Crystal record: ScGaIn2S6 (Pm)

This crystal was derived from ScBiS3 (P21/m) by replacing 50% of the Sc by Ga in an ordered pattern, then replacing Bi by In.

Structure relaxed by PBEsol in our DFT code. Also run on that structure: the hybrid HSE06 (our DFT code). Relaxed separately: r2SCAN (our DFT code).

Computing times, on virtual CPUs of a shared AMD EPYC server
Method | k-points | One run
PBEsol (our DFT code) | 5×7×3 | 43 s on 1 CPU
r2SCAN (our DFT code) | 5×7×3 | 45 s on 1 CPU
v2-sregTM (VASP) | 5×7×3 | not given
HSE06 (our DFT code) | 3×4×2 | 72 s on 1 CPU
DD-RSH-CAM (our DFT code) | 3×4×2 | 98 s on 1 CPU
One run is the wall time to compute the 10-atom cell from scratch, at fixed geometry with those k-points, plus any analysis of its bands, orbitals and charges, which differs between methods. One run of DD-RSH-CAM (our DFT code) leaves out the run for its permittivity.

An atom moved by 1.2 Å as the cell relaxed, so its bonds may not be those that it was built with. The cell's proportions changed by 30% as it relaxed. The formation energy's elemental references include the S8 molecule.

The crystal is monoclinic, Pm (No. 6), with a = 6.122 Å, b = 3.775 Å, c = 10.382 Å, β = 94.6°. Its sites are S 1a (0.113, 0, 0.6212), 1b (0.023, 1/2, 0.3397), 1a (0.625, 0, 0.0467), 1b (0.115, 1/2, 0.9345), 1a (0.517, 0, 0.4093), 1b (0.632, 1/2, 0.7231); Ga 1a (0.879, 0, 0.4421); Sc 1b (0.368, 1/2, 0.5423); In 1a (0.864, 0, 0.8332), 1b (0.863, 1/2, 0.1078).

Property | PBEsol | HSE06 | r2SCAN
Band gap (eV) | 1.43 | 2.39 | 1.82
Formation energy (eV/atom) | −0.909 | n/a | −1.101
Volume per atom (Å³) | 23.92 | n/a | 24.58
Mean static permittivity | 12.8 | n/a | 11.8
Bulk modulus (GPa) | 34 | n/a | 36

In PBEsol the gap is direct; the valence edge is mainly S p. Local-orbital LDA in the program CP2K has no result, as its relaxation didn't settle in 14 steps. The machine-learned potential PET-OMAD-S+D3(BJ) has no result, as it relaxes the parent to another structure.

At 0 K, PBEsol finds no imaginary vibration at the zone centre.